Relaxed structures: CrTiHfN3

One point defect at a time was put into CrTiHfN3: Cr vacancy; Hf vacancy. The perfect cell has 30 atoms. Its lattice was held, and the atoms relaxed.

A neutral Cr vacancy in CrTiHfN3 (Imm2), 30-atom cell, spin-polarized, relaxed in PBE:
29
Lattice="4.608 2.183 -4.566 4.608 2.183 4.566 6.1441 -4.366 0" pbc="T T T"
N 7.68 0 -4.479
Ti 4.608 2.183 -4.538
N 9.216 -2.19 -3.086
Cr 6.129 0.022 -3.082
Cr 9.231 -0.022 -3.082
N 6.144 2.19 -3.086
Hf 7.628 -2.214 -1.587
Hf 7.733 2.214 -1.587
N 4.614 -0.003 -1.535
N 7.68 0 -1.548
N 10.746 0.003 -1.535
Hf 4.608 2.183 -1.483
N 9.167 -2.17 -0.003
N 6.193 2.17 -0.003
N 6.147 -2.183 0.07
Ti 9.212 -0.059 0.063
Ti 12.263 -0.074 0.056
Ti 3.097 0.074 0.056
Ti 6.148 0.059 0.063
N 9.213 2.183 0.07
Cr 7.76 -2.207 1.475
N 4.645 -0.105 1.458
N 7.68 0 1.471
N 10.715 0.105 1.458
Cr 7.6 2.207 1.475
Hf 6.152 0.029 3.011
Hf 9.208 -0.029 3.011
N 9.128 -2.183 3.142
N 6.232 2.183 3.142

A neutral Hf vacancy in CrTiHfN3 (Imm2), 30-atom cell, spin-polarized, relaxed in PBE:
29
Lattice="4.608 2.183 -4.566 4.608 2.183 4.566 6.1441 -4.366 0" pbc="T T T"
N 7.627 0.013 -4.468
Cr 9.216 0 -3.189
N 9.217 -2.171 -3.093
N 6.144 2.183 -3.086
Cr 6.074 -0.043 -2.986
Hf 7.592 -2.176 -1.561
Hf 10.745 -2.112 -1.516
N 4.569 0.025 -1.525
N 7.666 -0.024 -1.53
N 10.766 0.024 -1.53
Hf 7.687 2.112 -1.516
Ti 6.013 -0.162 -0.061
Ti 12.419 0.162 -0.061
Ti 6.071 -4.268 -0.023
Ti 3.145 -0.098 -0.023
N 6.144 2.183 0.048
N 6.197 -2.196 0.098
N 9.219 -2.168 0.083
N 9.213 2.168 0.083
Ti 9.216 0 0.236
N 7.611 0.001 1.396
N 10.822 -0.001 1.396
N 4.607 -0.012 1.473
Cr 7.75 -2.14 1.58
Cr 10.734 -2.141 1.558
Cr 7.698 2.141 1.558
N 9.256 -2.208 3.041
Hf 6.232 -0.007 3.005
N 6.144 2.183 3.029
